Co3Pt3Cu2 (R3m)

This crystal was derived from Co3Pt3Ni2 (R3m; itself made from Co by substitution) by replacing Ni by Cu.

Method
Structure relaxed by PBE in a DFT program. Also run on that structure: r2SCAN. Relaxed separately: the machine-learned potential MACE-MPA-0.

Computing times, on virtual CPUs of a shared Intel Xeon (Granite Rapids) server
Method | k-points | One run
PBE | 15×15×15 | 2.4 min on 16 CPUs
r2SCAN | 15×15×15 | 4.2 min on 12 CPUs
MACE-MPA-0 | n/a | under 1 s on 1 CPU
One run is the wall time to compute the 8-atom cell from scratch, at fixed geometry with those k-points, plus any analysis of its bands, orbitals and charges, which differs between methods.

The density of states is a broadened average over interpolated bands, and can be 20% or more from the value at the Fermi level itself. The spins were started parallel, and another order may lie lower.

Structure
The crystal is trigonal, R3m (No. 160, hexagonal axes), with a = 2.681 Å, c = 51.354 Å. Its sites are Co 3a (0, 0, 0.5025), 3a (0, 0, 0.2543), 3a (0, 0, 0.6241); Cu 3a (0, 0, 0.9973), 3a (0, 0, 0.3699); Pt 3a (0, 0, 0.7459), 3a (0, 0, 0.1280), 3a (0, 0, 0.8780).

Stability
At 0 K, MACE-MPA-0 finds no imaginary vibration at the zone centre.

Properties
Formation energy (eV/atom): PBE gives 0.007, MACE-MPA-0 gives 0.003
Spin moment per atom (μB): PBE gives 0.77, r2SCAN gives 0.80
Volume per atom (Å³): PBE gives 13.32, MACE-MPA-0 gives 13.38
Bulk modulus (GPa): MACE-MPA-0 gives 200
Density of states at E_F (states/eV per atom): PBE gives 0.77, r2SCAN gives 0.66

It has no band gap in PBE, and the states at the Fermi level are mainly Co d and Pt d.